Relaxed structures: HfZrGe2O8

One point defect at a time was put into HfZrGe2O8: O vacancy (site 1 of 2); Zr-on-Ge antisite (site 2 of 2). The perfect cell has 24 atoms. Its lattice was held, and the atoms relaxed.

A neutral O vacancy (site 1 of 2) in HfZrGe2O8 (I-4), 24-atom cell, relaxed in PBEsol (VASP):
23
Lattice="2.4273 -2.4273 -5.2405 2.4273 -2.4273 5.2405 -4.8545 -4.8545 0" pbc="T T T"
Ge 2.418 -2.439 -5.213
O -1.131 -5.715 -3.5
O 1.128 -3.992 -3.485
Ge -2.436 -4.88 -2.619
Ge 2.59 -4.619 -2.421
O -3.253 -6.237 -1.794
O 1.62 -6.137 -1.776
O -1.583 -3.585 -1.748
O -0.861 -6.238 -0.899
O 0.821 -3.569 -0.872
Zr 2.439 -7.264 0
Ge -0.031 -4.894 -0.037
Zr 2.329 -2.415 0.064
O -1.336 -4.054 0.834
O 3.506 -4.008 0.8
O -3.548 -5.664 0.917
O 1.263 -5.715 0.863
O -1.299 -6.434 1.761
O 1.3 -3.28 1.759
Hf 2.391 -4.871 2.574
Hf -2.295 -4.763 2.604
O -1.657 -6.003 4.32
O 1.624 -3.753 4.373

A neutral Zr-on-Ge antisite (site 2 of 2) in HfZrGe2O8 (I-4), 24-atom cell, relaxed in PBEsol (VASP):
24
Lattice="2.4273 -2.4273 -5.2405 2.4273 -2.4273 5.2405 -4.8545 -4.8545 0" pbc="T T T"
O -0.99 -5.78 -3.595
O 1.123 -3.98 -3.47
Ge 2.427 -4.855 -2.599
Hf 0 -2.427 -2.582
O -3.356 -6.303 -1.675
O 1.547 -6.151 -1.738
O 3.308 -3.558 -1.738
O -1.499 -3.406 -1.675
O -0.94 -6.073 -0.97
O 0.879 -3.652 -0.867
Ge 0.007 -9.663 -0.005
Ge -0.007 -4.9 -0.005
Zr -2.365 -2.424 0.005
Zr 2.365 -2.43 0.005
O 1.191 -5.804 0.949
O -3.629 -5.72 0.883
O -1.226 -3.989 0.883
O 3.663 -3.905 0.949
O -1.437 -6.357 1.645
O 1.305 -3.302 1.771
Zr 0 -7.282 2.61
Hf -2.427 -4.855 2.573
O -1.488 -6.063 4.271
O 1.548 -3.63 4.374
